Trigonal Zr3Ti5N8 from first principles

The starting structure is that of TiN (Fm-3m), with 3/8 of the Ti replaced by Zr in one ordered arrangement.

Method
We optimised the atoms and lattice with plane-wave r2SCAN in our DFT code, keeping the symmetry. For comparison we relaxed it with PBEsol (our DFT code) and the machine-learned potential PET-OMAD-S.

Computing times, on virtual CPUs of a shared AMD EPYC server
Method | k-points | One run
r2SCAN (our DFT code) | 11×11×11 | 66 s on 4 CPUs
PBEsol (our DFT code) | 11×11×11 | 60 s on 2 CPUs
r2SCAN-L (VASP) | 11×11×11 | not given
r2SCAN+SOC (our DFT code) | 11×11×11 | 1.9 min on 6 CPUs
PET-OMAD-S | n/a | under 1 s on 1 CPU
One run is the wall time to compute the 16-atom cell from scratch, at fixed geometry with those k-points, plus any analysis of its bands, orbitals and charges, which differs between methods.

The density of states is a broadened average over interpolated bands, and can be 20% or more from the value at the Fermi level itself. The k-mesh alone can make changes of about 3% in the density of states, so its trend here is hardly resolved.

Structure
The crystal is trigonal (R-3m). Its primitive cell in extended XYZ format, in Å:
16
Lattice="1.5472 2.6799 0 -1.5472 2.6799 0 0 -1.7866 20.1695" pbc="T T T"
N 0 0 18.98
N 0 3.573 16.227
N 0 1.787 13.844
N 0 0 11.46
N 0 3.573 8.709
N 0 1.787 6.326
N 0 0 3.942
N 0 3.573 1.189
Ti 0 0 0
Ti 0 0 15.037
Ti 0 3.573 12.651
Ti 0 0 7.519
Ti 0 3.573 5.133
Zr 0 1.787 17.605
Zr 0 1.787 10.085
Zr 0 1.787 2.565

Properties
Formation energy (eV/atom): r2SCAN gives −1.897, PBEsol gives −1.881, PET-OMAD-S gives −1.926
Bulk modulus (GPa): PBEsol gives 282, PET-OMAD-S gives 249
Density of states within 0.4 eV of E_F (states/eV per atom): r2SCAN gives 0.39, PBEsol gives 0.38
Shear modulus (GPa): PBEsol gives 177, PET-OMAD-S gives 141

Stability
At 0 K, PBEsol finds no imaginary vibration at the zone centre.